Relaxed structures: HfSnS4

In HfSnS4, one Sn atom in 4 was replaced by Al, Cr or Sb. All runs used one cell of 24 atoms, in which the atoms and the lattice relaxed.

HfSnS4 (Imma), relaxed in PBEsol (GPAW):
{"group": "Imma", "cell": {"a": 7.226, "b": 7.295, "c": 10.399}, "sites": [["Hf", "4c", 0.25, 0.25, 0.25], ["S", "8h", 0, 0.0066, 0.2517], ["S", "8i", 0.2473, 0.25, 0.0022], ["Sn", "4a", 0, 0, 0]]}

Al substituting for Sn in HfSnS4 (Imma), 1 in 4, relaxed in PBEsol (GPAW):
{"group": "P2/m", "cell": {"a": 7.183, "b": 7.148, "c": 10.368, "beta": 91.38}, "sites": [["Al", "1d", 0.5, 0, 0], ["Hf", "4o", 0.2589, 0.2486, 0.7579], ["S", "2m", 0.0083, 0, 0.7449], ["S", "2m", 0.4957, 0, 0.2413], ["S", "2n", 0.0084, 0.5, 0.7519], ["S", "2n", 0.4936, 0.5, 0.246], ["S", "4o", 0.2511, 0.2489, 0.5063], ["S", "4o", 0.2614, 0.2397, 0.001], ["Sn", "1a", 0, 0, 0], ["Sn", "1f", 0, 0.5, 0.5], ["Sn", "1h", 0.5, 0.5, 0.5]]}

Cr substituting for Sn in HfSnS4 (Imma), 1 in 4, spin-polarized, relaxed in PBEsol (GPAW):
{"group": "P2/m", "cell": {"a": 7.212, "b": 7.172, "c": 10.2, "beta": 92.49}, "sites": [["Cr", "1d", 0.5, 0, 0], ["Hf", "4o", 0.2638, 0.2494, 0.7623], ["S", "2m", 0.0155, 0, 0.7426], ["S", "2m", 0.4907, 0, 0.2334], ["S", "2n", 0.0145, 0.5, 0.7561], ["S", "2n", 0.4905, 0.5, 0.2433], ["S", "4o", 0.2513, 0.2495, 0.5063], ["S", "4o", 0.2668, 0.235, 0.007], ["Sn", "1a", 0, 0, 0], ["Sn", "1f", 0, 0.5, 0.5], ["Sn", "1h", 0.5, 0.5, 0.5]]}

Sb substituting for Sn in HfSnS4 (Imma), 1 in 4, relaxed in PBEsol (GPAW):
{"group": "P2/m", "cell": {"a": 7.305, "b": 7.217, "c": 10.448, "beta": 90.48}, "sites": [["Hf", "4o", 0.2467, 0.249, 0.7515], ["S", "2m", 0.0027, 0, 0.7503], ["S", "2m", 0.4912, 0, 0.7499], ["S", "2n", 0.0039, 0.5, 0.7494], ["S", "2n", 0.4922, 0.5, 0.7486], ["S", "4o", 0.2479, 0.2479, 0.5051], ["S", "4o", 0.2508, 0.2499, 0.9965], ["Sb", "1h", 0.5, 0.5, 0.5], ["Sn", "1a", 0, 0, 0], ["Sn", "1d", 0.5, 0, 0], ["Sn", "1f", 0, 0.5, 0.5]]}
